Relaxed structures: Bi2O2Te

Films of Bi2O2Te with (101) faces were cut to different thicknesses. Each has the bulk's composition, and bare surfaces. The in-plane lattice was held at the bulk's, and all atoms relaxed.

The (101) surface of Bi2O2Te (I4/mmm), 7.6 Å film, relaxed in PBEsol:
10
Lattice="3.9676 0 0 -1.9838 6.6162 0 0 0 19.4161" pbc="T T F"
Bi 0 5.644 6.781
O 1.984 4.454 6.924
Te 0 1.181 7.786
O 0 4.848 8.785
Bi 1.984 3.603 8.927
Bi 0 6.582 10.489
O 1.984 5.337 10.631
Te 0 2.388 11.63
O 0 5.731 12.492
Bi 1.984 4.541 12.635

The (101) surface of Bi2O2Te (I4/mmm), 11.4 Å film, relaxed in PBEsol:
15
Lattice="3.9676 0 0 -1.9838 6.6162 0 0 0 23.201" pbc="T T F"
Bi 0 5.65 6.755
O 1.984 4.479 6.94
Te 0 1.2 7.773
O 0 4.874 8.773
Bi 1.984 3.691 8.986
Bi 1.984 0.047 10.387
O 1.984 5.404 10.641
Te 0 2.379 11.601
O 0 5.971 12.56
Bi 1.984 4.711 12.814
Bi 1.984 1.067 14.215
O 1.984 6.5 14.428
Te 0 3.559 15.428
O 1.984 0.28 16.261
Bi 1.984 5.724 16.446
